Computed properties of Ba4SbI2Cl3 (Cm)

Ba4SbI2Cl3 was modelled from Ba4SbI5 (C2/m) by replacing 60% of the I by Cl in an ordered pattern.

Method
Our DFT code relaxed the cell in r2SCAN, with our DFT code's soft PAW datasets, plane waves to 500 eV, Gaussian smearing of 0.02 eV. A copy was also relaxed with the hybrid HSE06 (our DFT code), PBEsol (our DFT code) and the hybrid PBEsol0+SOC (our DFT code).

Computing times, on virtual CPUs of a shared Intel Xeon server
Method | k-points | One run
r2SCAN (our DFT code) | 5×3×5 | 4 min on 2 CPUs
PBEsol (our DFT code) | 5×3×5 | 4.5 min on 1 CPU
mTASK (VASP) | 5×3×5 | not given
r2SCAN+D3(BJ) (our DFT code) | 5×3×5 | 3.1 min on 2 CPUs
revTPSS (VASP) | 5×3×5 | not given
HSE06 (our DFT code) | 3×2×3 | 3.7 min on 2 CPUs
PBEsol0+SOC (our DFT code) | 3×2×3 | 6.5 min on 16 CPUs
One run is the wall time to compute the 10-atom cell from scratch, at fixed geometry with those k-points, plus any analysis of its bands, orbitals and charges, which differs between methods. Semilocal runs correct the energies, forces and stresses of HSE06 (our DFT code) and PBEsol0+SOC (our DFT code) for a coarse k-mesh, and a single run's time leaves them out.

The relaxed crystal lies within 0.1 Å of the higher symmetry Imm2. In a test of crystals so near a higher symmetry, about one in twenty had stopped over 1 meV per atom short of its minimum. The formation energy's elemental references include the I2 molecule. PBEsol0 is a global hybrid on PBEsol. The HSE06 k-mesh is coarse, which can put its gap about 0.05 eV off.

Structure
The crystal is monoclinic (Cm). Its primitive cell in POSCAR format:
Ba4SbI2Cl3
1.0
0 4.8988 0
-3.3478 0 8.4782
10.8925 -2.4494 -0.6122
Sb Cl I Ba
1 3 2 4
Direct
0.0001 0.0005 0.0003
0.9999 0.4991 0.9998
0.6577 0.9289 0.3155
0.3423 0.6107 0.6847
0.3232 0.0783 0.6463
0.6763 0.4337 0.3525
0.1733 0.1487 0.3465
0.8272 0.8006 0.6545
0.4997 0.26 0.9995
0.5002 0.7396 0.0004

Properties
Property | r2SCAN | HSE06 | PBEsol | PBEsol0+SOC
Band gap (eV) | 1.59 | 1.98 | 1.19 | 2.46
Formation energy (eV/atom) | −2.292 | −2.174 | −2.031 | n/a
Volume per atom (Å³) | 44.24 | 44.62 | 42.20 | 42.51
Harmonic-mean electron mass (m_e) | 0.505 | 0.501 | 0.464 | n/a
Harmonic-mean hole mass (m_e) | 0.73 | 0.72 | 0.59 | n/a
Mean electronic permittivity | 3.73 | n/a | n/a | n/a

In r2SCAN the gap is nearly direct; the valence edge is mainly Sb p; the conduction edge is mainly Ba d.

Stability
At 0 K, r2SCAN finds a vibration that is very soft or unstable.